Relaxed structures: Fe2NiB

A uniaxial stress strained Fe2NiB along [100]. Positive strain is tensile. The atoms and the rest of the lattice relaxed, so that the only stress is the imposed one.

Fe2NiB (I-4), spin-polarized, relaxed in r2SCAN:
{"group": "I-4", "cell": {"a": 8.541, "c": 4.234}, "sites": [["B", "8g", 0.0523, 0.2065, 0.2637], ["Fe", "8g", 0.0392, 0.1346, 0.7667], ["Fe", "8g", 0.0797, 0.6157, 0.0032], ["Ni", "8g", 0.1687, 0.7198, 0.5033]]}

Fe2NiB (I-4), +1.5% uniaxial strain along [100], spin-polarized, relaxed in r2SCAN:
{"group": "C2", "cell": {"a": 12.089, "b": 4.223, "c": 8.475, "beta": 134.18}, "sites": [["B", "4c", 0.0528, 0.2631, 0.8459], ["B", "4c", 0.2061, 0.7365, 0.258], ["Fe", "4c", 0.039, 0.7633, 0.9037], ["Fe", "4c", 0.0797, 0.0045, 0.4632], ["Fe", "4c", 0.1146, 0.498, 0.6943], ["Fe", "4c", 0.1335, 0.2314, 0.1729], ["Ni", "4c", 0.1697, 0.505, 0.45], ["Ni", "4c", 0.22, 0.9983, 0.8881]]}

Fe2NiB (I-4), +1.5% uniaxial strain along [100], spin-polarized, relaxed in PBEsol:
{"group": "C2", "cell": {"a": 11.858, "b": 4.14, "c": 8.301, "beta": 134.02}, "sites": [["B", "4c", 0.0313, 0.2583, 0.8239], ["B", "4c", 0.2081, 0.7372, 0.2445], ["Fe", "4c", 0.0257, 0.7536, 0.8866], ["Fe", "4c", 0.0839, 0.9971, 0.4785], ["Fe", "4c", 0.1041, 0.508, 0.688], ["Fe", "4c", 0.1401, 0.2359, 0.1608], ["Ni", "4c", 0.179, 0.4912, 0.4618], ["Ni", "4c", 0.2135, 0.0187, 0.8952]]}

Fe2NiB (I-4), +3% uniaxial strain along [100], spin-polarized, relaxed in r2SCAN:
{"group": "C2", "cell": {"a": 12.095, "b": 4.211, "c": 8.407, "beta": 133.34}, "sites": [["B", "4c", 0.0523, 0.2614, 0.8454], ["B", "4c", 0.2056, 0.7366, 0.2569], ["Fe", "4c", 0.0384, 0.759, 0.9023], ["Fe", "4c", 0.08, 0.0055, 0.4628], ["Fe", "4c", 0.1132, 0.4999, 0.6935], ["Fe", "4c", 0.1327, 0.2298, 0.1718], ["Ni", "4c", 0.1712, 0.5063, 0.4519], ["Ni", "4c", 0.2197, 0.0015, 0.8877]]}

Fe2NiB (I-4), +3% uniaxial strain along [100], spin-polarized, relaxed in PBEsol:
{"group": "C2", "cell": {"a": 11.851, "b": 4.138, "c": 8.211, "beta": 133.11}, "sites": [["B", "4c", 0.0278, 0.2557, 0.8208], ["B", "4c", 0.2083, 0.7359, 0.2455], ["Fe", "4c", 0.027, 0.749, 0.888], ["Fe", "4c", 0.0843, 0.9987, 0.4785], ["Fe", "4c", 0.1033, 0.5106, 0.6877], ["Fe", "4c", 0.1408, 0.2318, 0.1586], ["Ni", "4c", 0.1785, 0.494, 0.46], ["Ni", "4c", 0.2117, 0.0244, 0.8954]]}

Fe2NiB (I-4), +4.5% uniaxial strain along [100], spin-polarized, relaxed in r2SCAN (doubtful: the cells may differ in a second way, such as a distortion that only some of them made, so their differences needn't come from the stated change):
{"group": "C2", "cell": {"a": 11.981, "b": 4.225, "c": 8.204, "beta": 131.85}, "sites": [["B", "4c", 0.0231, 0.2519, 0.818], ["B", "4c", 0.2069, 0.734, 0.2504], ["Fe", "4c", 0.0325, 0.7432, 0.8952], ["Fe", "4c", 0.087, 0.9975, 0.4762], ["Fe", "4c", 0.1086, 0.5156, 0.6942], ["Fe", "4c", 0.1428, 0.2248, 0.1578], ["Ni", "4c", 0.1746, 0.4935, 0.4527], ["Ni", "4c", 0.2069, 0.0395, 0.8899]]}

Fe2NiB (I-4), +4.5% uniaxial strain along [100], spin-polarized, relaxed in PBEsol:
{"group": "C2", "cell": {"a": 11.863, "b": 4.134, "c": 8.135, "beta": 132.27}, "sites": [["B", "4c", 0.0257, 0.2537, 0.8189], ["B", "4c", 0.2084, 0.735, 0.2463], ["Fe", "4c", 0.0282, 0.7454, 0.8891], ["Fe", "4c", 0.0847, 0.0001, 0.4783], ["Fe", "4c", 0.103, 0.5124, 0.6875], ["Fe", "4c", 0.1411, 0.2286, 0.157], ["Ni", "4c", 0.178, 0.4963, 0.4585], ["Ni", "4c", 0.2105, 0.0286, 0.8955]]}

Fe2NiB (I-4), +4.5% uniaxial strain along [100], other dimensions held, spin-polarized, relaxed in r2SCAN:
{"group": "C2", "cell": {"a": 12.354, "b": 4.234, "c": 8.541, "beta": 133.74}, "sites": [["B", "4c", 0.0557, 0.7392, 0.2623], ["B", "4c", 0.2057, 0.2636, 0.1533], ["Fe", "4c", 0.0398, 0.2396, 0.1748], ["Fe", "4c", 0.0791, 0.9936, 0.6973], ["Fe", "4c", 0.1135, 0.5014, 0.5331], ["Fe", "4c", 0.1308, 0.7683, 0.0894], ["Ni", "4c", 0.1714, 0.4927, 0.8897], ["Ni", "4c", 0.2209, 0.0016, 0.5546]]}

Fe2NiB (I-4), +4.5% uniaxial strain along [100], other dimensions held, spin-polarized, relaxed in PBEsol:
{"group": "C2", "cell": {"a": 12.151, "b": 4.143, "c": 8.401, "beta": 133.74}, "sites": [["B", "4c", 0.0345, 0.7428, 0.2413], ["B", "4c", 0.2074, 0.2634, 0.1667], ["Fe", "4c", 0.0298, 0.2483, 0.1673], ["Fe", "4c", 0.0831, 0.9989, 0.6911], ["Fe", "4c", 0.1058, 0.4934, 0.5221], ["Fe", "4c", 0.1384, 0.7664, 0.1154], ["Ni", "4c", 0.1764, 0.5042, 0.8952], ["Ni", "4c", 0.2139, 0.9827, 0.5355]]}
